Crystal record: Zn2CdHgSe4 (I-42m)

This crystal was built from Mg2CdHgSe4 (I-42m) by replacing Mg by Zn.

How was it computed?
We optimised the atoms and lattice with plane-wave r2SCAN in our DFT code, keeping the symmetry. We then ran the hybrid HSE06 (our DFT code) on the result. For comparison we relaxed it with PBEsol (our DFT code).

Computing times, on virtual CPUs of a shared AMD EPYC server
Method | k-points | One run
r2SCAN (our DFT code) | 6×6×6 | 93 s on 1 CPU
PBEsol (our DFT code) | 6×6×6 | 50 s on 1 CPU
MS-PBEl (VASP) | 6×6×6 | not given
LAK (VASP) | 6×6×6 | not given
HSE06 (our DFT code) | 3×3×3 | 82 s on 1 CPU
DD-RSH-CAM (our DFT code) | 3×3×3 | 89 s on 1 CPU
One run is the wall time to compute the 8-atom cell from scratch, at fixed geometry with those k-points, plus any analysis of its bands, orbitals and charges, which differs between methods. One run of DD-RSH-CAM (our DFT code) leaves out the run for its permittivity.

Spin-orbit coupling is left out of the properties listed below, though the crystal holds Hg.

Where are the atoms?
The crystal is tetragonal (I-42m). Its primitive cell in POSCAR format:
Zn2CdHgSe4
1.0
-2.9346 2.9346 5.9855
2.9346 -2.9346 5.9855
2.9346 2.9346 -5.9855
Zn Se Cd Hg
2 4 1 1
Direct
0.25 0.75 0.5
0.75 0.25 0.5
0.114 0.6105 0
0.3895 0.3895 0.5035
0.6105 0.114 0
0.886 0.886 0.4965
0.5 0.5 0
0 0 0

Zn has 4 Se at 2.47 Å; Cd has 4 Se at 2.64 Å; Hg has 4 Se at 2.66 Å.

What does the calculation predict?
Property | Method and value
Band gap (eV) | r2SCAN gives 0.83, HSE06 gives 1.34, PBEsol gives 0.32
Formation energy (eV/atom) | r2SCAN gives −0.662, PBEsol gives −0.515
Volume per atom (Å³) | r2SCAN gives 25.77, PBEsol gives 25.24
Bulk modulus (GPa) | PBEsol gives 58
Harmonic-mean electron mass (m_e) | r2SCAN gives 0.080, PBEsol gives 0.037
Harmonic-mean hole mass (m_e) | r2SCAN gives 0.19, PBEsol gives 0.09

In r2SCAN the gap is direct; the valence edge is mainly Se p; the conduction edge is mainly Zn s, Se s and Hg s.

What is known of its stability?
At 0 K, r2SCAN finds no imaginary vibration at the zone centre, though local-orbital rev-vdW-DF2 in the program CP2K finds a vibration that is very soft or unstable.